Zr2Ti4GeAs2 (Amm2)

Zr2Ti4GeAs2 was built from Zr6GeAs2 (P-62m) by replacing 66.7% of the Zr by Ti in an ordered pattern.

Method
VASP relaxed the cell in r2SCAN, with PBE PAW potentials (Ti_sv, Ge_d, As, Zr_sv), a 500 eV cutoff, Gaussian smearing of 0.1 eV. That geometry also served for SOGGA (VASP). A copy was also relaxed with PBEsol (Quantum ESPRESSO) and the machine-learned potential PET-OMAD-S.

Computing times, on virtual CPUs of a shared AMD EPYC server
Method | k-points | One run
r2SCAN (VASP) | 5×5×8 | not given
r2SCAN (GPAW) | 5×5×8 | 3.9 min on 8 CPUs
PBEsol (Quantum ESPRESSO) | 5×5×8 | not given
SOGGA (VASP) | 5×5×8 | not given
PET-OMAD-S | n/a | under 1 s on 1 CPU
One run is the wall time to compute the 9-atom cell from scratch, at fixed geometry with those k-points, plus any analysis of its bands, orbitals and charges, which differs between methods.

SOGGA is a GGA for solids, which keeps the gradient expansion to second order. The density of states is a broadened average over interpolated bands, and can be 20% or more from the value at the Fermi level itself.

Structure
data_Zr2Ti4GeAs2
_symmetry_space_group_name_H-M 'Amm2'
_symmetry_Int_Tables_number 38
_cell_length_a 3.695
_cell_length_b 12.297
_cell_length_c 7.03
_cell_angle_alpha 90
_cell_angle_beta 90
_cell_angle_gamma 90
loop_
_atom_site_label
_atom_site_fract_x
_atom_site_fract_y
_atom_site_fract_z
Ge1 0 0 0.0202
As1 0.5 0.1634 0.4924
Ti1 0 0.2014 0.2035
Ti2 0 0 0.584
Zr1 0.5 0.3712 0.3712
Ti3 0.5 0 0.2617

Stability
At 0 K, PET-OMAD-S finds no imaginary vibration in a supercell of 18 atoms. Its r2SCAN energy of mixing from Zr6GeAs2 and Ti6GeAs2 in the P-62m structure is +127 meV/atom.

Properties
Property | r2SCAN | PBEsol | PET-OMAD-S | SOGGA
Formation energy (eV/atom) | −0.771 | −0.742 | −0.750 | n/a
Volume per atom (Å³) | 17.74 | 17.24 | 17.26 | n/a
Bulk modulus (GPa) | n/a | n/a | 124 | n/a
Density of states within 0.4 eV of E_F (states/eV per atom) | 0.61 | 0.71 | n/a | 0.71

It has no band gap in r2SCAN, and the states at the Fermi level are mainly Ti d and Zr d.